Computed properties of BaAl2TiO6 (R3)

This crystal was derived from BaFe2TiO6 (R32; itself made from LaAlO3 by substitution) by replacing Fe by Al.

How was it computed?
We optimised the atoms and lattice with plane-wave PBE in VASP, keeping the symmetry. For comparison we relaxed it with the machine-learned potential SevenNet-0.

Computing times, on virtual CPUs of a shared server
Method | k-points | One run
PBE (VASP) | 7×7×7 | 3.2 min on 1 CPU
SevenNet-0 | n/a | under 1 s on 1 CPU
One run is the wall time to compute the 10-atom cell from scratch, at fixed geometry with those k-points, plus any analysis of its bands, orbitals and charges, which differs between methods.

In PBE, the valence edge lies off the points of symmetry and was only roughly located, which at times puts the hole mass 10% or more off.

Where are the atoms?
The crystal is trigonal (R3). Its primitive cell in POSCAR format:
BaAl2TiO6
1.0
0 3.0451 -4.6435
2.6371 -1.5225 -4.6435
-2.6371 -1.5225 -4.6435
O Ti Al Ba
6 1 2 1
Direct
0.6489 0.9944 0.3676
0.3676 0.6489 0.9944
0.9944 0.3676 0.6489
0.9785 0.5364 0.0326
0.5364 0.0326 0.9785
0.0326 0.9785 0.5364
0.9506 0.9506 0.9506
0.2523 0.2523 0.2523
0.7455 0.7455 0.7455
0.493 0.493 0.493

Ba has 3 O at 2.52 Å; Ti has 6 O at 2.01 to 2.03 Å; Al has 6 O at 1.89 to 2.09 Å.

What is known of its stability?
At 0 K, SevenNet-0 finds no imaginary vibration in a supercell of 80 atoms.

What does the calculation predict?
Band gap (eV): PBE gives 2.74
Formation energy (eV/atom): PBE gives −2.817
Volume per atom (Å³): PBE gives 11.19, SevenNet-0 gives 11.10
Bulk modulus (GPa): SevenNet-0 gives 143
Harmonic-mean electron mass (m_e): PBE gives 4.243
Harmonic-mean hole mass (m_e): PBE gives 1.30

In PBE the gap is nearly direct; the valence edge is mainly O p; the conduction edge is mainly Ti d. The force field rigid-ion Morse has no result, as it relaxes the crystal to another structure.